Relaxed structures: Ge11Si

One point defect at a time was put into Ge11Si: Si vacancy; Ge vacancy (site 4 of 7); Si interstitial. The perfect cell has 48 atoms. Its lattice was held, and the atoms relaxed.

A neutral Si vacancy in Ge11Si (R3), 48-atom cell, relaxed in r2SCAN:
{"group": "R3", "cell": {"a": 13.777, "c": 19.715}, "sites": [["Ge", "3a", 0, 0, 0.0193], ["Ge", "3a", 0, 0, 0.144], ["Ge", "3a", 0, 0, 0.374], ["Ge", "3a", 0, 0, 0.6904], ["Ge", "3a", 0, 0, 0.8143], ["Ge", "9b", 0, 0.1599, 0.313], ["Ge", "9b", 0.0001, 0.1687, 0.9791], ["Ge", "9b", 0.0001, 0.6654, 0.6452], ["Ge", "9b", 0.0002, 0.1655, 0.6439], ["Ge", "9b", 0.0004, 0.1713, 0.8543], ["Ge", "9b", 0.0005, 0.1447, 0.5184], ["Ge", "9b", 0.0005, 0.6644, 0.5198], ["Ge", "9b", 0.0012, 0.5012, 0.3553], ["Ge", "9b", 0.0014, 0.5003, 0.0191], ["Ge", "9b", 0.0066, 0.5033, 0.1444], ["Ge", "9b", 0.1647, 0.4968, 0.8543], ["Ge", "9b", 0.1669, 0.3359, 0.0214], ["Ge", "9b", 0.1699, 0.3406, 0.1463], ["Si", "9b", 0.0001, 0.4996, 0.4783]]}

A neutral Si vacancy in Ge11Si (R3), 48-atom cell, relaxed in PBEsol:
{"group": "R3", "cell": {"a": 13.79, "c": 19.693}, "sites": [["Ge", "3a", 0, 0, 0.0191], ["Ge", "3a", 0, 0, 0.1439], ["Ge", "3a", 0, 0, 0.3793], ["Ge", "3a", 0, 0, 0.6906], ["Ge", "3a", 0, 0, 0.8147], ["Ge", "9b", 0.0001, 0.1717, 0.8543], ["Ge", "9b", 0.0003, 0.1648, 0.6423], ["Ge", "9b", 0.0006, 0.1374, 0.5159], ["Ge", "9b", 0.0008, 0.6649, 0.5196], ["Ge", "9b", 0.0009, 0.4997, 0.0187], ["Ge", "9b", 0.0015, 0.6681, 0.9786], ["Ge", "9b", 0.0021, 0.5016, 0.3551], ["Ge", "9b", 0.0081, 0.5033, 0.1444], ["Ge", "9b", 0.1586, 0, 0.3139], ["Ge", "9b", 0.1643, 0.4975, 0.6459], ["Ge", "9b", 0.1646, 0.4969, 0.8547], ["Ge", "9b", 0.1669, 0.3361, 0.0221], ["Ge", "9b", 0.1699, 0.3419, 0.1472], ["Si", "9b", 0.0001, 0.4997, 0.4783]]}

A neutral Ge vacancy (site 4 of 7) in Ge11Si (R3), 48-atom cell, relaxed in r2SCAN:
{"group": "R3", "cell": {"a": 13.777, "c": 19.715}, "sites": [["Ge", "3a", 0, 0, 0.0416], ["Ge", "3a", 0, 0, 0.3577], ["Ge", "3a", 0, 0, 0.6876], ["Ge", "3a", 0, 0, 0.8121], ["Ge", "9b", 0.0001, 0.1603, 0.9805], ["Ge", "9b", 0.0003, 0.1677, 0.6456], ["Ge", "9b", 0.0004, 0.6646, 0.5197], ["Ge", "9b", 0.0015, 0.5003, 0.6869], ["Ge", "9b", 0.0016, 0.5013, 0.0192], ["Ge", "9b", 0.002, 0.6676, 0.6452], ["Ge", "9b", 0.0038, 0.1718, 0.8549], ["Ge", "9b", 0.0059, 0.5027, 0.8121], ["Ge", "9b", 0.1507, 0.0025, 0.1843], ["Ge", "9b", 0.1659, 0.0014, 0.31], ["Ge", "9b", 0.166, 0.3334, 0.4777], ["Ge", "9b", 0.1664, 0.3352, 0.6894], ["Ge", "9b", 0.1669, 0.0012, 0.5208], ["Si", "3a", 0, 0, 0.4799], ["Si", "9b", 0.1698, 0.3399, 0.8125]]}

A neutral Ge vacancy (site 4 of 7) in Ge11Si (R3), 48-atom cell, relaxed in PBEsol:
{"group": "R3", "cell": {"a": 13.79, "c": 19.693}, "sites": [["Ge", "3a", 0, 0, 0.0473], ["Ge", "3a", 0, 0, 0.3579], ["Ge", "3a", 0, 0, 0.6877], ["Ge", "3a", 0, 0, 0.8124], ["Ge", "9b", 0, 0.6643, 0.5195], ["Ge", "9b", 0.0004, 0.168, 0.6457], ["Ge", "9b", 0.0005, 0.1593, 0.9815], ["Ge", "9b", 0.0006, 0.4996, 0.6867], ["Ge", "9b", 0.0022, 0.5016, 0.0188], ["Ge", "9b", 0.0024, 0.6677, 0.6452], ["Ge", "9b", 0.0044, 0.1723, 0.8554], ["Ge", "9b", 0.0074, 0.5027, 0.8122], ["Ge", "9b", 0.143, 0.0027, 0.1817], ["Ge", "9b", 0.1649, 0.0011, 0.3083], ["Ge", "9b", 0.1661, 0.3335, 0.4776], ["Ge", "9b", 0.1665, 0.3355, 0.69], ["Ge", "9b", 0.1674, 0.4993, 0.1874], ["Si", "3a", 0, 0, 0.4801], ["Si", "9b", 0.1701, 0.3414, 0.8132]]}

A neutral Si interstitial in Ge11Si (R3), 48-atom cell, relaxed in r2SCAN:
49
Lattice="0 -7.9539 -6.5716 -6.8883 3.9769 -6.5716 6.8883 3.9769 -6.5716" pbc="T T T"
Ge -0.02 -0.008 -19.293
Ge 0.001 0.03 -16.798
Ge 1.193 -2.001 -15.987
Ge -2.352 -0.004 -15.983
Ge 1.148 2.048 -15.978
Ge 1.127 -1.996 -13.52
Ge -2.33 -0.033 -13.517
Ge 1.122 1.938 -13.523
Ge -0.036 -3.981 -12.721
Ge -3.482 -2.007 -12.69
Ge 3.416 -1.976 -12.682
Ge -0.042 -0.036 -12.671
Ge -3.483 1.96 -12.715
Ge 3.419 1.963 -12.705
Ge -0.015 3.957 -12.694
Si -1.203 5.964 -11.413
Ge -0.026 -4.002 -10.264
Si -0.03 -0.043 -10.258
Ge -3.477 1.945 -10.253
Ge -3.441 -2.002 -10.24
Ge 3.399 -1.969 -10.222
Ge 3.435 1.98 -10.248
Ge -0.006 3.924 -10.214
Ge 1.172 -5.968 -9.424
Ge -2.321 -4.021 -9.421
Ge 1.085 -1.988 -9.425
Ge -2.275 -0.015 -9.425
Ge 4.608 0.006 -9.423
Ge -5.78 1.939 -9.426
Ge 1.127 1.88 -9.431
Ge -2.362 3.953 -9.415
Ge 4.559 3.993 -9.424
Ge 1.119 -5.935 -6.965
Ge -2.306 -3.991 -6.953
Ge 1.107 -1.999 -6.955
Ge -2.326 -0.025 -6.955
Ge 4.546 -0.019 -6.955
Ge 1.035 1.946 -6.985
Ge -5.72 1.967 -6.962
Ge 4.525 3.977 -6.951
Ge -2.331 3.971 -6.947
Ge -0.026 -3.973 -6.073
Ge -0.053 -0.038 -6.097
Ge -3.439 1.968 -6.089
Ge 3.322 1.971 -6.12
Si -0.026 -3.981 -3.657
Si -3.441 1.979 -3.662
Si 3.459 1.978 -3.701
Ge -0.015 -0.013 -3.645

A neutral Si interstitial in Ge11Si (R3), 48-atom cell, relaxed in PBEsol:
49
Lattice="0 -7.9619 -6.5642 -6.8952 3.9809 -6.5642 6.8952 3.9809 -6.5642" pbc="T T T"
Ge -0.011 -0.003 -19.28
Ge 0.008 0.028 -16.778
Ge 1.2 -1.998 -15.975
Ge -2.355 -0.024 -15.982
Ge 1.151 2.058 -15.961
Ge 1.145 -1.995 -13.511
Ge -2.328 -0.04 -13.51
Ge 1.133 1.931 -13.507
Ge -0.038 -3.972 -12.715
Ge -3.487 -2.009 -12.672
Ge 3.428 -1.978 -12.659
Ge -0.036 -0.041 -12.662
Ge -3.481 1.96 -12.709
Ge 3.427 1.963 -12.692
Ge -0.008 3.952 -12.684
Si -1.241 5.97 -11.422
Ge -0.031 -4 -10.256
Ge -3.444 -2.001 -10.222
Ge 3.409 -1.976 -10.203
Si -0.019 -0.046 -10.249
Ge -3.476 1.944 -10.248
Ge 3.437 1.982 -10.236
Ge -0.005 3.938 -10.19
Ge 1.15 -5.973 -9.411
Ge -2.328 -4.026 -9.411
Ge 1.093 -1.993 -9.415
Ge -2.267 -0.014 -9.418
Ge 4.615 0.007 -9.407
Ge -5.775 1.939 -9.41
Ge 1.13 1.882 -9.431
Ge -2.369 3.964 -9.418
Ge 4.56 3.993 -9.406
Ge 1.126 -5.932 -6.951
Ge 1.014 1.951 -6.983
Ge -2.302 -3.996 -6.942
Ge 1.114 -1.995 -6.947
Ge -2.328 -0.024 -6.948
Ge 4.55 -0.008 -6.936
Ge -5.723 1.968 -6.946
Ge -2.338 3.978 -6.942
Ge 4.532 3.972 -6.926
Ge -0.019 -3.968 -6.062
Ge -0.055 -0.041 -6.085
Ge -3.439 1.97 -6.08
Ge 3.3 1.974 -6.114
Si -3.442 1.98 -3.656
Si 3.419 1.971 -3.688
Si -0.022 -3.98 -3.645
Ge -0.019 -0.022 -3.631
